Relaxed structures: Rb2Zn3GeAs4

Biaxial strain was applied to Rb2Zn3GeAs4 in the (001) plane. Positive strain is tensile. Indices refer to the conventional cell of the ordered crystal (C222). The atoms and the rest of the lattice relaxed, so that the only stress is the imposed one.

Rb2Zn3GeAs4 (C222), relaxed in PBEsol (GPAW):
{"group": "C222", "cell": {"a": 5.756, "b": 14.556, "c": 5.748}, "sites": [["As", "8l", 0.2437, 0.1052, 0.2436], ["Ge", "2a", 0, 0, 0], ["Rb", "4k", 0.25, 0.25, 0.7492], ["Zn", "2b", 0, 0.5, 0], ["Zn", "2c", 0, 0.5, 0.5], ["Zn", "2d", 0, 0, 0.5]]}

Rb2Zn3GeAs4 (C222), -2% biaxial strain in the (001) plane, relaxed in PBEsol (GPAW):
{"group": "C222", "cell": {"a": 5.641, "b": 14.264, "c": 5.843}, "sites": [["As", "8l", 0.2438, 0.1071, 0.2441], ["Ge", "2a", 0, 0, 0], ["Rb", "4k", 0.25, 0.25, 0.75], ["Zn", "2b", 0, 0.5, 0], ["Zn", "2c", 0, 0.5, 0.5], ["Zn", "2d", 0, 0, 0.5]]}

Rb2Zn3GeAs4 (C222), -1% biaxial strain in the (001) plane, relaxed in PBEsol (GPAW):
{"group": "C222", "cell": {"a": 5.698, "b": 14.41, "c": 5.796}, "sites": [["As", "8l", 0.2437, 0.1061, 0.2439], ["Ge", "2a", 0, 0, 0], ["Rb", "4k", 0.25, 0.25, 0.7495], ["Zn", "2b", 0, 0.5, 0], ["Zn", "2c", 0, 0.5, 0.5], ["Zn", "2d", 0, 0, 0.5]]}

Rb2Zn3GeAs4 (C222), +1% biaxial strain in the (001) plane, relaxed in PBEsol (GPAW):
{"group": "C222", "cell": {"a": 5.813, "b": 14.701, "c": 5.701}, "sites": [["As", "8l", 0.2437, 0.1042, 0.2434], ["Ge", "2a", 0, 0, 0], ["Rb", "4k", 0.25, 0.25, 0.7489], ["Zn", "2b", 0, 0.5, 0], ["Zn", "2c", 0, 0.5, 0.5], ["Zn", "2d", 0, 0, 0.5]]}

Rb2Zn3GeAs4 (C222), +2% biaxial strain in the (001) plane, relaxed in PBEsol (GPAW):
{"group": "C222", "cell": {"a": 5.871, "b": 14.847, "c": 5.654}, "sites": [["As", "8l", 0.2437, 0.1032, 0.2432], ["Ge", "2a", 0, 0, 0], ["Rb", "4k", 0.25, 0.25, 0.7485], ["Zn", "2b", 0, 0.5, 0], ["Zn", "2c", 0, 0.5, 0.5], ["Zn", "2d", 0, 0, 0.5]]}

Rb2Zn3GeAs4 (C222), +2% biaxial strain in the (001) plane, other dimensions held, relaxed in PBEsol (GPAW):
{"group": "C222", "cell": {"a": 5.871, "b": 14.847, "c": 5.748}, "sites": [["As", "8l", 0.2431, 0.1026, 0.2428], ["Ge", "2a", 0, 0, 0], ["Rb", "4k", 0.25, 0.25, 0.7495], ["Zn", "2b", 0, 0.5, 0], ["Zn", "2c", 0, 0.5, 0.5], ["Zn", "2d", 0, 0, 0.5]]}
